Computed properties of CuGaO2 (R3m)

The starting structure is that of ZnO (F-43m), with Zn replaced by equal parts of Cu and Ga in one ordered arrangement.

The geometry is from LDA (VASP, 520 eV cutoff) under symmetry constraints. Values from the machine-learned potential SevenNet-l3i5 follow a separate relaxation.

Computing times, on virtual CPUs of a shared server
Method | k-points | One run
LDA (VASP) | 13×13×13 | 2.4 min on 1 CPU
SevenNet-l3i5 | n/a | under 1 s on 1 CPU
One run is the wall time to compute the 4-atom cell from scratch, at fixed geometry with those k-points, plus any analysis of its bands, orbitals and charges, which differs between methods.

A machine-learned potential finds that this structure, once disturbed, distorts and gains at least 9 meV per atom. The density of states is a broadened average over interpolated bands, and can be 20% or more from the value at the Fermi level itself. The Fermi velocity is from interpolated bands, which at times puts it 10 to 20% too low.

data_CuGaO2
_symmetry_space_group_name_H-M 'R3m'
_symmetry_Int_Tables_number 160
_cell_length_a 3.215
_cell_length_b 3.215
_cell_length_c 15.339
_cell_angle_alpha 90
_cell_angle_beta 90
_cell_angle_gamma 120
loop_
_atom_site_label
_atom_site_fract_x
_atom_site_fract_y
_atom_site_fract_z
O1 0 0 0.3775
O2 0 0 0.8665
Cu1 0 0 0.0092
Ga1 0 0 0.4968

At 0 K, SevenNet-l3i5 finds it unstable, with imaginary vibration in a supercell of 16 atoms (down to 47i cm⁻¹).

Property | LDA | SevenNet-l3i5
Formation energy (eV/atom) | −1.342 | −1.045
Volume per atom (Å³) | 11.44 | 12.39
Bulk modulus (GPa) | n/a | 101
Density of states at E_F (states/eV per atom) | 0.34 | n/a
Mean Fermi velocity (10⁵ m/s) | 1.8 | n/a

It has no band gap in LDA, and the states at the Fermi level are mainly Cu d and O p.

A sample of this composition has been made, with a cell that fits R-3m (quoted by Cerutti Torres et al., 2024).